Relaxed structures: ScGeBiTe4

In a sheet of ScGeBiTe4, one Te atom in 16 (next to 3 Bi) was replaced by Cl, Br or Sb. All runs used one cell of 28 atoms, in which the atoms and the in-plane lattice relaxed.

Cl substituting for Te (next to 3 Bi) in a sheet of ScGeBiTe4, 1 in 16, spin-polarized, relaxed in r2SCAN (VASP):
28
Lattice="8.5034 0 0 -4.2517 7.3641 0 0 0 23.8221" pbc="T T F"
Cl 0 0 6.55
Te 4.252 0.015 6.585
Te 2.139 3.674 6.585
Te 6.364 3.674 6.585
Bi 2.113 1.22 8.341
Bi 6.39 1.22 8.341
Bi 0 4.909 8.305
Bi 4.252 4.924 8.341
Te 4.252 2.455 10.316
Te 0 2.465 10.523
Te -2.117 6.132 10.523
Te 2.117 6.132 10.523
Ge 0 0 12.132
Ge -2.083 3.707 12.172
Ge 2.083 3.707 12.172
Ge 0 7.315 12.172
Te 2.123 1.226 13.93
Te 6.38 1.226 13.93
Te 0 4.909 13.881
Te 4.252 4.913 13.93
Sc 0 2.426 15.831
Sc 4.252 2.455 15.812
Sc -2.151 6.151 15.831
Sc 2.151 6.151 15.831
Te 0 0 17.325
Te -2.12 3.686 17.27
Te 2.12 3.686 17.27
Te 0 7.357 17.27

Cl substituting for Te (next to 3 Bi) in a sheet of ScGeBiTe4, 1 in 16, spin-polarized, relaxed in PBEsol (VASP):
28
Lattice="8.386 0 0 -4.193 7.2624 0 0 0 23.8221" pbc="T T F"
Te 4.193 0.039 6.613
Te 2.13 3.612 6.613
Te 6.256 3.612 6.613
Cl 0 0 6.69
Bi 0 4.842 8.311
Bi 2.086 1.204 8.41
Bi 6.3 1.204 8.41
Bi 4.193 4.854 8.41
Te 4.193 2.421 10.395
Te 0 2.451 10.528
Te -2.07 6.037 10.528
Te 2.07 6.037 10.528
Ge 0 0 12.077
Ge -2.083 3.639 12.202
Ge 2.083 3.639 12.202
Ge 0 7.247 12.202
Te 2.076 1.198 13.893
Te 6.31 1.198 13.893
Te 0 4.842 13.88
Te 4.193 4.866 13.893
Sc 4.193 2.421 15.733
Sc 0 2.409 15.778
Sc -2.107 6.058 15.778
Sc 2.107 6.058 15.778
Te 4.193 0.01 17.22
Te 2.105 3.626 17.22
Te 6.281 3.626 17.22
Te 0 0 17.259

Br substituting for Te (next to 3 Bi) in a sheet of ScGeBiTe4, 1 in 16, spin-polarized, relaxed in r2SCAN (VASP):
28
Lattice="8.505 0 0 -4.2525 7.3656 0 0 0 23.8221" pbc="T T F"
Br 0 0 6.299
Te 4.253 0.009 6.6
Te 2.134 3.678 6.6
Te 6.371 3.678 6.6
Bi 2.114 1.22 8.34
Bi 6.391 1.22 8.34
Bi 0 4.91 8.34
Bi 4.253 4.925 8.34
Te 4.253 2.455 10.314
Te 0 2.466 10.539
Te -2.117 6.133 10.539
Te 2.117 6.133 10.539
Ge 0 0 12.17
Ge -2.075 3.712 12.167
Ge 2.075 3.712 12.167
Ge 0 7.307 12.167
Te 2.122 1.225 13.94
Te 6.383 1.225 13.94
Te 0 4.91 13.895
Te 4.253 4.916 13.94
Sc 0 2.425 15.838
Sc 4.253 2.455 15.821
Sc -2.153 6.153 15.838
Sc 2.153 6.153 15.838
Te 0 0 17.335
Te -2.12 3.686 17.276
Te 2.12 3.686 17.276
Te 0 7.359 17.276

Br substituting for Te (next to 3 Bi) in a sheet of ScGeBiTe4, 1 in 16, spin-polarized, relaxed in PBEsol (VASP):
28
Lattice="8.3581 0 0 -4.1791 7.2384 0 0 0 23.8221" pbc="T T F"
Br 0 0 6.289
Te 4.179 0.017 6.624
Te 2.104 3.611 6.624
Te 6.254 3.611 6.624
Bi 2.036 1.176 8.373
Bi 6.322 1.176 8.373
Bi 0 4.826 8.369
Bi 4.179 4.887 8.373
Te 4.179 2.413 10.349
Te 0 2.429 10.559
Te -2.075 6.024 10.559
Te 2.075 6.024 10.559
Ge 0 0 12.155
Ge -2.074 3.628 12.18
Ge 2.074 3.628 12.18
Ge 0 7.22 12.18
Te 2.085 1.204 13.924
Te 6.273 1.204 13.924
Te 0 4.826 13.893
Te 4.179 4.831 13.924
Sc 0 2.401 15.797
Sc 4.179 2.413 15.785
Sc -2.1 6.038 15.797
Sc 2.1 6.038 15.797
Te 0 0 17.285
Te -2.088 3.62 17.258
Te 2.088 3.62 17.258
Te 0 7.236 17.258

Sb substituting for Te (next to 3 Bi) in a sheet of ScGeBiTe4, 1 in 16, relaxed in r2SCAN (VASP):
28
Lattice="8.4956 0 0 -4.2478 7.3574 0 0 0 23.8221" pbc="T T F"
Sb 0 0 6.422
Te -2.102 3.691 6.547
Te 2.102 3.691 6.547
Te 0 7.333 6.547
Bi 2.044 1.18 8.215
Bi 6.451 1.18 8.215
Bi 4.248 4.997 8.215
Bi 0 4.905 8.355
Te 0 2.446 10.529
Te -2.13 6.134 10.529
Te 2.13 6.134 10.529
Te 4.248 2.452 10.592
Ge 4.248 0.057 12.122
Ge 2.173 3.65 12.122
Ge 6.322 3.65 12.122
Ge 0 0 12.181
Te 2.121 1.225 13.982
Te 6.374 1.225 13.982
Te 0 4.905 14.02
Te 4.248 4.908 13.982
Sc 0 2.478 15.824
Sc 4.248 2.452 15.84
Sc -2.102 6.119 15.824
Sc 2.102 6.119 15.824
Te 0 0 17.264
Te 4.248 0.007 17.315
Te 2.13 3.675 17.315
Te 6.365 3.675 17.315

Sb substituting for Te (next to 3 Bi) in a sheet of ScGeBiTe4, 1 in 16, relaxed in PBEsol (VASP):
28
Lattice="8.3705 0 0 -4.1853 7.2491 0 0 0 23.8221" pbc="T T F"
Sb 0 0 6.47
Te -2.076 3.634 6.594
Te 2.076 3.634 6.594
Te 0 7.23 6.594
Bi 2.017 1.164 8.288
Bi 6.354 1.164 8.288
Bi 4.185 4.921 8.288
Bi 0 4.833 8.402
Te 0 2.407 10.55
Te 4.185 2.416 10.571
Te -2.101 6.046 10.55
Te 2.101 6.046 10.55
Ge 4.185 0.05 12.131
Ge 2.136 3.6 12.131
Ge 6.235 3.6 12.131
Ge 0 0 12.185
Te 2.096 1.21 13.957
Te 6.274 1.21 13.957
Te 0 4.833 13.964
Te 4.185 4.828 13.957
Sc 0 2.44 15.772
Sc 4.185 2.416 15.794
Sc -2.073 6.029 15.772
Sc 2.073 6.029 15.772
Te 0 0 17.216
Te 4.185 0.002 17.266
Te 2.094 3.624 17.266
Te 6.276 3.624 17.266
